Relaxed structures: LiNbO3

Shear strain was applied to LiNbO3 between [1-100] and [0001]. The strain is the decrease of the right angle between them, in hundredths of a radian. Only the atoms relaxed in the strained cells.

LiNbO3 (R-3), +1.8% shear strain between [1-100] and [0001], relaxed in HSE06 (VASP):
{"group": "P-1", "cell": {"a": 5.195, "b": 5.195, "c": 5.579, "alpha": 116.89, "beta": 90.0, "gamma": 120.0}, "sites": [["Li", "2i", 0.1396, 0.2816, 0.4285], ["Nb", "2i", 0.3548, 0.7098, 0.0657], ["O", "2i", 0.0598, 0.516, 0.2316], ["O", "2i", 0.2892, 0.2293, 0.7692], ["O", "2i", 0.4533, 0.1642, 0.2299]]}

LiNbO3 (R-3), +1.8% shear strain between [1-100] and [0001], relaxed in PBEsol (Quantum ESPRESSO):
{"group": "P-1", "cell": {"a": 5.195, "b": 5.195, "c": 5.551, "alpha": 117.05, "beta": 90.0, "gamma": 120.0}, "sites": [["Li", "2i", 0.1402, 0.2828, 0.4289], ["Nb", "2i", 0.3551, 0.7102, 0.0663], ["O", "2i", 0.0591, 0.5154, 0.2346], ["O", "2i", 0.2855, 0.2263, 0.7664], ["O", "2i", 0.4538, 0.1682, 0.2332]]}

LiNbO3 (R-3), +1.8% shear strain between [1-100] and [0001], relaxed in r2SCAN (VASP):
{"group": "P-1", "cell": {"a": 5.203, "b": 5.204, "c": 5.554, "alpha": 117.08, "beta": 90.0, "gamma": 120.0}, "sites": [["Li", "2i", 0.1404, 0.2836, 0.4311], ["Nb", "2i", 0.356, 0.712, 0.0691], ["O", "2i", 0.0596, 0.515, 0.2349], ["O", "2i", 0.2849, 0.2251, 0.7661], ["O", "2i", 0.4529, 0.1679, 0.2334]]}

LiNbO3 (R-3), +3.6% shear strain between [1-100] and [0001], relaxed in HSE06 (VASP):
{"group": "P-1", "cell": {"a": 5.195, "b": 5.195, "c": 5.533, "alpha": 116.28, "beta": 90.0, "gamma": 120.0}, "sites": [["Li", "2i", 0.1362, 0.2776, 0.4275], ["Nb", "2i", 0.3544, 0.7089, 0.0655], ["O", "2i", 0.0579, 0.5132, 0.2323], ["O", "2i", 0.2908, 0.2327, 0.7693], ["O", "2i", 0.45, 0.1593, 0.229]]}

LiNbO3 (R-3), +3.6% shear strain between [1-100] and [0001], relaxed in PBEsol (Quantum ESPRESSO):
{"group": "P-1", "cell": {"a": 5.195, "b": 5.196, "c": 5.505, "alpha": 116.44, "beta": 90.0, "gamma": 120.0}, "sites": [["Li", "2i", 0.137, 0.2788, 0.428], ["Nb", "2i", 0.3547, 0.7095, 0.0661], ["O", "2i", 0.0572, 0.5128, 0.2353], ["O", "2i", 0.2869, 0.2296, 0.7667], ["O", "2i", 0.4508, 0.1635, 0.2325]]}

LiNbO3 (R-3), +3.6% shear strain between [1-100] and [0001], relaxed in r2SCAN (VASP):
{"group": "P-1", "cell": {"a": 5.203, "b": 5.204, "c": 5.508, "alpha": 116.47, "beta": 90.0, "gamma": 120.0}, "sites": [["Li", "2i", 0.1381, 0.2798, 0.4291], ["Nb", "2i", 0.3555, 0.7112, 0.0689], ["O", "2i", 0.0578, 0.5124, 0.2356], ["O", "2i", 0.2862, 0.2283, 0.7664], ["O", "2i", 0.4497, 0.1633, 0.2327]]}

LiNbO3 (R-3), +5.4% shear strain between [1-100] and [0001], relaxed in HSE06 (VASP):
{"group": "P-1", "cell": {"a": 5.195, "b": 5.196, "c": 5.488, "alpha": 115.66, "beta": 90.0, "gamma": 119.99}, "sites": [["Li", "2i", 0.1323, 0.2727, 0.4255], ["Nb", "2i", 0.3539, 0.708, 0.0652], ["O", "2i", 0.056, 0.5104, 0.233], ["O", "2i", 0.2922, 0.236, 0.7695], ["O", "2i", 0.4464, 0.1543, 0.2281]]}

LiNbO3 (R-3), +5.4% shear strain between [1-100] and [0001], relaxed in PBEsol (Quantum ESPRESSO):
{"group": "P-1", "cell": {"a": 5.195, "b": 5.197, "c": 5.46, "alpha": 115.82, "beta": 90.0, "gamma": 119.99}, "sites": [["Li", "2i", 0.1334, 0.2742, 0.4265], ["Nb", "2i", 0.3542, 0.7086, 0.0659], ["O", "2i", 0.0553, 0.5101, 0.2359], ["O", "2i", 0.2882, 0.2328, 0.7671], ["O", "2i", 0.4475, 0.1588, 0.2317]]}

LiNbO3 (R-3), +5.4% shear strain between [1-100] and [0001], relaxed in r2SCAN (VASP):
{"group": "P-1", "cell": {"a": 5.203, "b": 5.205, "c": 5.463, "alpha": 115.85, "beta": 90.0, "gamma": 119.99}, "sites": [["Li", "2i", 0.134, 0.276, 0.4284], ["Nb", "2i", 0.3551, 0.7104, 0.0687], ["O", "2i", 0.0559, 0.5099, 0.2363], ["O", "2i", 0.2874, 0.2314, 0.7668], ["O", "2i", 0.4468, 0.1586, 0.2321]]}
